Orthorhombic In3SiN from first principles

This crystal was derived from Y3SiN (Cmcm) by replacing Y by In.

How was it computed?
PBEsol: plane-wave DFT (VASP), gave the structure
MACE-MPA-0: machine-learned potential, relaxed for itself

Computing times, on virtual CPUs of a shared Intel Xeon server
Method | k-points | One run
PBEsol (VASP) | 10×10×4 | 2.2 min on 12 CPUs
r2SCAN (VASP) | 10×10×4 | 5.4 min on 8 CPUs
MACE-MPA-0 | n/a | under 1 s on 1 CPU
One run is the wall time to compute the 10-atom cell from scratch, at fixed geometry with those k-points, plus any analysis of its bands, orbitals and charges, which differs between methods.

A machine-learned potential finds that this structure, once disturbed, distorts and gains at least 92 meV per atom. The density of states is a broadened average over interpolated bands, and can be 20% or more from the value at the Fermi level itself.

Where are the atoms?
Orthorhombic, Cmcm (No. 63), with a = 3.432 Å, b = 11.990 Å, c = 9.113 Å
N 4a (0, 0, 0)
Si 4c (0, 0.2601, 1/4)
In 4c (0, 0.0574, 3/4), 8f (0, 0.6327, 0.055)

What does the calculation predict?
Property | Method and value
Formation energy (eV/atom) | PBEsol gives 0.346, MACE-MPA-0 gives 0.390
Volume per atom (Å³) | PBEsol gives 18.75, MACE-MPA-0 gives 19.20
Bulk modulus (GPa) | MACE-MPA-0 gives 58
Density of states at E_F (states/eV per atom) | PBEsol gives 0.39

It has no band gap in PBEsol.

What is known of its stability?
At 0 K, MACE-MPA-0 finds it unstable, with imaginary vibration at the zone centre (down to 51i cm⁻¹). In PBEsol it is unstable against its elements.